Monoclinic SrCaMgTeO6 from first principles

SrCaMgTeO6 was derived from Sr2MgTeO6 (C2/m) by replacing 50% of the Sr by Ca in an ordered pattern.

The geometry is from r2SCAN (our DFT code, 500 eV cutoff) under symmetry constraints. Single-point runs followed with the hybrid HSE06 (our DFT code). Values from PBEsol (our DFT code) follow a separate relaxation.

Computing times, on virtual CPUs of a shared AMD EPYC server
Method | k-points | One run
r2SCAN (our DFT code) | 6×6×6 | 1.8 min on 1 CPU
PBEsol (our DFT code) | 6×6×6 | 58 s on 1 CPU
r2SCAN+D3(BJ)-ATM (our DFT code) | 6×6×6 | 54 s on 1 CPU
DD-RSH-CAM (VASP) | 3×3×3 | not given
HSE06 (our DFT code) | 3×3×3 | 59 s on 1 CPU
One run is the wall time to compute the 10-atom cell from scratch, at fixed geometry with those k-points, plus any analysis of its bands, orbitals and charges, which differs between methods. One run of DD-RSH-CAM (VASP) leaves out the run for its permittivity.

Spin-orbit coupling is left out of the properties listed below, though the crystal holds Te.

The crystal is monoclinic, Cm (No. 8), with a = 9.578 Å, b = 5.549 Å, c = 5.578 Å, β = 125.3°. Its sites are O 2a (0.261, 0, 0.177), 2a (0.740, 0, 0.804), 4b (0.040, 0.250, 0.309), 4b (0.459, 0.236, 0.705); Mg 2a (0.000, 0, 0.999); Ca 2a (0.250, 0, 0.736); Sr 2a (0.751, 0, 0.255); Te 2a (0.500, 0, 0.501). Ca has 5 O at 2.40 to 2.48 Å; Mg has 6 O at 2.06 to 2.09 Å; Te has 6 O at 1.91 to 1.93 Å.

At 0 K, r2SCAN finds no imaginary vibration at the zone centre, though the machine-learned potential SevenNet-0+D3(BJ) finds it unstable, with imaginary vibration in a supercell of 80 atoms (down to 88i cm⁻¹).

Property | r2SCAN | HSE06 | PBEsol
Band gap (eV) | 3.73 | 4.79 | 2.90
Formation energy (eV/atom) | −2.531 | n/a | −2.379
Volume per atom (Å³) | 12.10 | n/a | 12.08
Mean static permittivity | 21.9 | n/a | n/a
Bulk modulus (GPa) | n/a | n/a | 130
Harmonic-mean electron mass (m_e) | 0.499 | n/a | 0.492

In r2SCAN the gap is indirect; the valence edge is mainly O p; the conduction edge is mainly O p, Te s and O s. The hybrid DD-RSH-CAM in the program VASP disagrees on the band gap, giving 6.60 eV.